Computed properties of Cd4SnS5 (I4/mmm)

The starting structure is that of Pb4SnS5 (I4/mmm), with Pb replaced by Cd.

How was it computed?
r2SCAN: meta-GGA DFT (our DFT code), gave the structure
PBEsol: plane-wave DFT (our DFT code), relaxed for itself
MACE-MPA-0: machine-learned potential, relaxed for itself

Computing times, on virtual CPUs of a shared AMD EPYC server
Method | k-points | One run
r2SCAN (our DFT code) | 8×8×8 | 91 s on 1 CPU
r2SCAN (VASP) | 8×8×8 | not given
PBEsol (our DFT code) | 8×8×8 | 48 s on 1 CPU
r2SCAN+SOC (our DFT code) | 8×8×8 | 98 s on 2 CPUs
HSE06 (our DFT code) | 8×8×8 | 71 s on 16 CPUs
MACE-MPA-0 | n/a | under 1 s on 1 CPU
One run is the wall time to compute the 10-atom cell from scratch, at fixed geometry with those k-points, plus any analysis of its bands, orbitals and charges, which differs between methods.

The formation energy's elemental references include the S8 molecule. The density of states is a broadened average over interpolated bands, and can be 20% or more from the value at the Fermi level itself.

Where are the atoms?
data_Cd4SnS5
_symmetry_space_group_name_H-M 'I4/mmm'
_symmetry_Int_Tables_number 139
_cell_length_a 3.918
_cell_length_b 3.918
_cell_length_c 27.462
_cell_angle_alpha 90
_cell_angle_beta 90
_cell_angle_gamma 90
loop_
_atom_site_label
_atom_site_fract_x
_atom_site_fract_y
_atom_site_fract_z
S1 0 0 0.5
S2 0 0 0.2993
S3 0 0 0.1032
Cd1 0 0 0.3972
Cd2 0 0 0.2013
Sn1 0 0 0

What does the calculation predict?
Property | Method and value
Formation energy (eV/atom) | r2SCAN gives −0.666, PBEsol gives −0.534, MACE-MPA-0 gives −0.481
Volume per atom (Å³) | r2SCAN gives 21.08, PBEsol gives 20.39, MACE-MPA-0 gives 21.62
Bulk modulus (GPa) | PBEsol gives 77, MACE-MPA-0 gives 64
Density of states at E_F (states/eV per atom) | r2SCAN gives 0.08, PBEsol gives 0.13
Shear modulus (GPa) | PBEsol gives 33, MACE-MPA-0 gives 27

It has no band gap in r2SCAN, and the states at the Fermi level are mainly Cd s and S p. It has none in HSE06 either.

What is known of its stability?
At 0 K, PBEsol finds no imaginary vibration at the zone centre, though MACE-MPA-0 finds a vibration that is very soft or unstable.